Relaxed structures: PtIn2SnO6

In PtIn2SnO6, every In atom was replaced by Al, Sc, Ga or Bi. Each began in the structure of PtIn2SnO6, and the atoms and the lattice relaxed within its symmetry.

PtIn2SnO6 (R3), relaxed in LDA (SIESTA):
{"group": "R3", "cell": {"a": 5.525, "c": 14.494}, "sites": [["In", "3a", 0, 0, 0.2928], ["In", "3a", 0, 0, 0.78], ["O", "9b", 0.0035, 0.2826, 0.902], ["O", "9b", 0.0377, 0.6936, 0.0633], ["Pt", "3a", 0, 0, 0.9931], ["Sn", "3a", 0, 0, 0.5081]]}

PtAl2SnO6 (R3), relaxed in PBEsol (our DFT code):
{"group": "R3", "cell": {"a": 5.15, "c": 13.631}, "sites": [["Al", "3a", 0, 0, 0.2063], ["Al", "3a", 0, 0, 0.7008], ["O", "9b", 0.0486, 0.3379, 0.7742], ["O", "9b", 0.0728, 0.7241, 0.2707], ["Pt", "3a", 0, 0, 0.9959], ["Sn", "3a", 0, 0, 0.4923]]}

PtAl2SnO6 (R3), relaxed in HSE06 (our DFT code):
{"group": "R3", "cell": {"a": 5.121, "c": 13.662}, "sites": [["Al", "3a", 0, 0, 0.2053], ["Al", "3a", 0, 0, 0.7022], ["O", "9b", 0.0386, 0.3351, 0.7748], ["O", "9b", 0.077, 0.7284, 0.2698], ["Pt", "3a", 0, 0, 0.9934], ["Sn", "3a", 0, 0, 0.4954]]}

PtSc2SnO6 (R3), relaxed in PBEsol (our DFT code):
{"group": "R3", "cell": {"a": 5.34, "c": 14.718}, "sites": [["O", "9b", 0.0014, 0.3133, 0.8948], ["O", "9b", 0.0174, 0.7145, 0.3998], ["Pt", "3a", 0, 0, 0.996], ["Sc", "3a", 0, 0, 0.2966], ["Sc", "3a", 0, 0, 0.7946], ["Sn", "3a", 0, 0, 0.4991]]}

PtSc2SnO6 (R3), relaxed in HSE06 (our DFT code):
{"group": "R3", "cell": {"a": 5.353, "c": 14.694}, "sites": [["O", "9b", 0.0026, 0.317, 0.1059], ["O", "9b", 0.052, 0.6865, 0.2663], ["Pt", "3a", 0, 0, 0.0026], ["Sc", "3a", 0, 0, 0.2048], ["Sc", "3a", 0, 0, 0.7042], ["Sn", "3a", 0, 0, 0.5019]]}

PtGa2SnO6 (R3), relaxed in PBEsol (our DFT code):
{"group": "R3", "cell": {"a": 5.277, "c": 14.064}, "sites": [["Ga", "3a", 0, 0, 0.2144], ["Ga", "3a", 0, 0, 0.7058], ["O", "9b", 0.0415, 0.3506, 0.7693], ["O", "9b", 0.0482, 0.6905, 0.2682], ["Pt", "3a", 0, 0, 0.0023], ["Sn", "3a", 0, 0, 0.4951]]}

PtGa2SnO6 (R3), relaxed in HSE06 (our DFT code):
{"group": "R3", "cell": {"a": 5.247, "c": 14.06}, "sites": [["Ga", "3a", 0, 0, 0.2118], ["Ga", "3a", 0, 0, 0.7068], ["O", "9b", 0.0299, 0.3438, 0.7708], ["O", "9b", 0.0581, 0.7011, 0.2671], ["Pt", "3a", 0, 0, 0.0001], ["Sn", "3a", 0, 0, 0.4976]]}

PtBi2SnO6 (R3), relaxed in PBEsol (our DFT code):
{"group": "R3", "cell": {"a": 5.833, "c": 14.221}, "sites": [["Bi", "3a", 0, 0, 0.2797], ["Bi", "3a", 0, 0, 0.7794], ["O", "9b", 0.0848, 0.7159, 0.0661], ["O", "9b", 0.0876, 0.3584, 0.5701], ["Pt", "3a", 0, 0, 0.0001], ["Sn", "3a", 0, 0, 0.5024]]}

PtBi2SnO6 (R3), relaxed in HSE06 (our DFT code):
{"group": "R3", "cell": {"a": 5.813, "c": 14.653}, "sites": [["Bi", "3a", 0, 0, 0.2131], ["Bi", "3a", 0, 0, 0.7104], ["O", "9b", 0.019, 0.4259, 0.7684], ["O", "9b", 0.0394, 0.6147, 0.2668], ["Pt", "3a", 0, 0, 0.0018], ["Sn", "3a", 0, 0, 0.4994]]}

PtBi2SnO6 (R3), relaxed in LDA (SIESTA):
{"group": "R3", "cell": {"a": 5.845, "c": 14.118}, "sites": [["Bi", "3a", 0, 0, 0.2776], ["Bi", "3a", 0, 0, 0.7735], ["O", "9b", 0.0786, 0.7284, 0.0646], ["O", "9b", 0.0934, 0.3797, 0.5735], ["Pt", "3a", 0, 0, 0.9979], ["Sn", "3a", 0, 0, 0.5068]]}

PtBi2SnO6 (R3), held on the lattice of PtIn2SnO6, relaxed in r2SCAN (our DFT code):
{"group": "R3", "cell": {"a": 5.506, "c": 14.593}, "sites": [["Bi", "3a", 0, 0, 0.2242], ["Bi", "3a", 0, 0, 0.7191], ["O", "9b", 0.0179, 0.4161, 0.7657], ["O", "9b", 0.0315, 0.6116, 0.2626], ["Pt", "3a", 0, 0, 0.0017], ["Sn", "3a", 0, 0, 0.5001]]}

PtBi2SnO6 (R3), held on the lattice of PtIn2SnO6, relaxed in PBEsol (our DFT code):
{"group": "R3", "cell": {"a": 5.516, "c": 14.581}, "sites": [["Bi", "3a", 0, 0, 0.2798], ["Bi", "3a", 0, 0, 0.775], ["O", "9b", 0.0856, 0.3551, 0.5697], ["O", "9b", 0.0859, 0.7253, 0.0694], ["Pt", "3a", 0, 0, 0.9976], ["Sn", "3a", 0, 0, 0.5004]]}

PtBi2SnO6 (R3), held on the lattice of PtIn2SnO6, relaxed in HSE06 (our DFT code):
{"group": "R3", "cell": {"a": 5.483, "c": 14.648}, "sites": [["Bi", "3a", 0, 0, 0.2832], ["Bi", "3a", 0, 0, 0.7778], ["O", "9b", 0.0826, 0.3511, 0.5672], ["O", "9b", 0.0854, 0.7233, 0.0704], ["Pt", "3a", 0, 0, 0.9969], ["Sn", "3a", 0, 0, 0.4993]]}
